Crystal record: Tl2MgBr2Cl2 (I4/mmm)

Tl2MgBr2Cl2 was derived from Cs2MgCl4 (I4/mmm) by replacing 50% of the Cl by Br in an ordered pattern, then replacing Cs by Tl.

Method
We optimised the atoms and lattice with plane-wave HSE06 in our DFT code, keeping the symmetry. For comparison we relaxed it with r2SCAN (our DFT code) and r2SCAN+SOC (our DFT code).

Computing times, on virtual CPUs of a shared AMD EPYC server
Method | k-points | One run
HSE06 (our DFT code) | 5×5×5 | 38 s on 2 CPUs
HSE06 (VASP) | 3×3×3 | not given
r2SCAN (our DFT code) | 5×5×5 | 22 s on 1 CPU
r2SCAN+SOC (our DFT code) | 5×5×5 | 37 s on 1 CPU
DD-RSH-CAM (VASP) | 3×3×3 | not given
HSE06+BSE (VASP) | 5×5×5 | not given
One run is the wall time to compute the 7-atom cell from scratch, at fixed geometry with those k-points, plus any analysis of its bands, orbitals and charges, which differs between methods. One run of DD-RSH-CAM (VASP) leaves out the run for its permittivity. Semilocal runs correct the energies, forces and stresses of HSE06 (VASP) for a coarse k-mesh, and a single run's time leaves them out. The time of a method with +BSE in its name includes its semilocal bands and screening, but not the run whose gap it borrows.

The formation energy's elemental references include the Br2 molecule.

Structure
data_Tl2MgBr2Cl2
_symmetry_space_group_name_H-M 'I4/mmm'
_symmetry_Int_Tables_number 139
_cell_length_a 4.982
_cell_length_b 4.982
_cell_length_c 16.993
_cell_angle_alpha 90
_cell_angle_beta 90
_cell_angle_gamma 90
loop_
_atom_site_label
_atom_site_fract_x
_atom_site_fract_y
_atom_site_fract_z
Mg1 0 0 0
Cl1 0 0.5 0
Br1 0 0 0.1589
Tl1 0 0 0.3586

Properties
Property | Method and value
Band gap (eV) | HSE06 gives 4.46, r2SCAN gives 3.99, r2SCAN+SOC gives 3.65
Formation energy (eV/atom) | HSE06 gives −1.400, r2SCAN gives −1.528, r2SCAN+SOC gives −1.474
Volume per atom (Å³) | HSE06 gives 30.13, r2SCAN gives 29.40, r2SCAN+SOC gives 29.27
Harmonic-mean electron mass (m_e) | HSE06 gives 0.469, r2SCAN gives 0.473, r2SCAN+SOC gives 0.543
Harmonic-mean hole mass (m_e) | HSE06 gives 0.80, r2SCAN gives 0.84, r2SCAN+SOC gives 0.83

In HSE06 the gap is direct. Local-orbital LDA in the program SIESTA disagrees on the volume per atom, giving 26.70 Å³. MN12-L in the program VASP has no result, as it failed a test of convergence. Excitons were added by the Bethe-Salpeter equation (HSE06+BSE, in VASP), on PBEsol bands moved rigidly to the gap of HSE06. The equation's k-mesh and limited bands can put its refractive index 5% off, or 10% near the absorption edge. HSE06's gap is often 1 to 3 eV too narrow in a wide-gap crystal, and about 1 eV in a thin film, which puts the excitons too low by as much, and an index up to 15% too high. In HSE06+BSE, the mean refractive index at 589 nm is 2.31.

Stability
At 0 K, PBEsol in our DFT code finds no imaginary vibration at the zone centre.